Computed properties of Sn2Ge2SSeTe2 (Pm)

Sn2Ge2SSeTe2 was built from Ge4SSeTe2 (Pm; itself made from GeSe by substitution) by making a 2 + 2 superlattice of Ge and Sn (001) planes (on the ordered crystal's own axes).

We optimised the atoms and lattice with plane-wave rev-vdW-DF2 in VASP, keeping the symmetry. We then ran G0W0@PBEsol (VASP) and rSCAN (GPAW) on the result.

Computing times, on virtual CPUs of a shared server
Method | k-points | One run
rev-vdW-DF2 (VASP) | 6×6×2 | not given
rSCAN (GPAW) | 6×6×2 | 3.9 min on 4 CPUs
HSE06@PBE (GPAW) | 3×4×1 | 42 s on 2 CPUs
G0W0@PBEsol (VASP) | 3×3×1 | not given
One run is the wall time to compute the 8-atom cell from scratch, at fixed geometry with those k-points, plus any analysis of its bands, orbitals and charges, which differs between methods.

The G0W0@PBEsol k-mesh misses a band edge, which was reached by a step of 0.19 eV along the rev-vdW-DF2 bands. Spin-orbit coupling is left out of the properties listed below, though the crystal holds Te. The formation energy's elemental references include the S8 molecule.

data_Sn2Ge2SSeTe2
_symmetry_space_group_name_H-M 'Pm'
_symmetry_Int_Tables_number 6
_cell_length_a 4.627
_cell_length_b 4.129
_cell_length_c 11.478
_cell_angle_alpha 90
_cell_angle_beta 90.24
_cell_angle_gamma 90
loop_
_atom_site_label
_atom_site_fract_x
_atom_site_fract_y
_atom_site_fract_z
S1 0.0296 0 0.3559
Sn1 0.0812 0.5 0.8916
Sn2 0.9019 0 0.1347
Ge1 0.6053 0 0.6048
Ge2 0.3547 0.5 0.3788
Se1 0.4953 0.5 0.1581
Te1 0.525 0 0.8455
Te2 0.0071 0.5 0.6306

Property | Method and value
Band gap (eV) | rev-vdW-DF2 gives 0.29, G0W0@PBEsol gives 0.54, rSCAN gives 0.41
Formation energy (eV/atom) | rev-vdW-DF2 gives −0.256
Volume per atom (Å³) | rev-vdW-DF2 gives 27.41